Trigonal Al3NiS6 from first principles

This crystal was modelled from V3NiS6 (R-3) by replacing V by Al.

How was it computed?
Structure relaxed by r2SCAN in the program VASP. Relaxed separately: PBEsol (Quantum ESPRESSO) and the machine-learned potential PET-OMat-S.

Computing times, on virtual CPUs of a shared AMD EPYC server
Method | k-points | One run
r2SCAN (VASP) | 7×7×7 | not given
PBEsol (Quantum ESPRESSO) | 7×7×7 | 4.6 min on 8 CPUs
HSE06 (VASP) | 4×4×4 | not given
PET-OMat-S | n/a | under 1 s on 1 CPU
PBEsol+DMFT (w2dynamics) | 8×8×8 | not given
One run is the wall time to compute the 10-atom cell from scratch, at fixed geometry with those k-points, plus any analysis of its bands, orbitals and charges, which differs between methods. DMFT's k-points and times are for primitive cells, which can have fewer atoms, and one run covers its bands and all the iterations of its loop.

r2SCAN tends to overstate a metal's moments. The formation energy's elemental references include the S8 molecule. The density of states is a broadened average over interpolated bands, and can be 20% or more from the value at the Fermi level itself. The spins were started parallel, and another order may lie lower.

Where are the atoms?
{"space_group": "R-3 (No. 148, hexagonal axes)", "abc_angstrom": [5.999, 5.999, 16.537], "angles": [90, 90, 120], "sites": [["S", "18f", 0.3564, 0.0117, 0.2462], ["Al", "3b", 0, 0, 0.5], ["Al", "6c", 0, 0, 0.1798], ["Ni", "3a", 0, 0, 0]]}

What does the calculation predict?
Property | r2SCAN | PBEsol | PET-OMat-S
Formation energy (eV/atom) | −0.942 | −0.831 | −0.776
Spin moment per atom (μB) | 0.10 | 0.09 | n/a
Volume per atom (Å³) | 17.18 | 16.75 | 17.49
Bulk modulus (GPa) | n/a | n/a | 61
Density of states at E_F (states/eV per atom) | 0.32 | 0.39 | n/a

It has no band gap in r2SCAN, and the states at the Fermi level are mainly S p and Ni d. Dynamical mean-field theory (PBEsol+DMFT in w2dynamics; U = 8.5 eV and J = 0.93 eV on Ni d; a static U of 3 eV on S p) describes the paramagnet at 600 K. Such results depend on U and J, and some true Mott insulators stay metals. The paramagnet is a metal whose quasiparticles are damped, so its mass enhancement is rough. It has a mass enhancement of 1.7 and no large unscreened d moment.

What is known of its stability?
At 0 K, PET-OMat-S finds no imaginary vibration in a supercell of 80 atoms.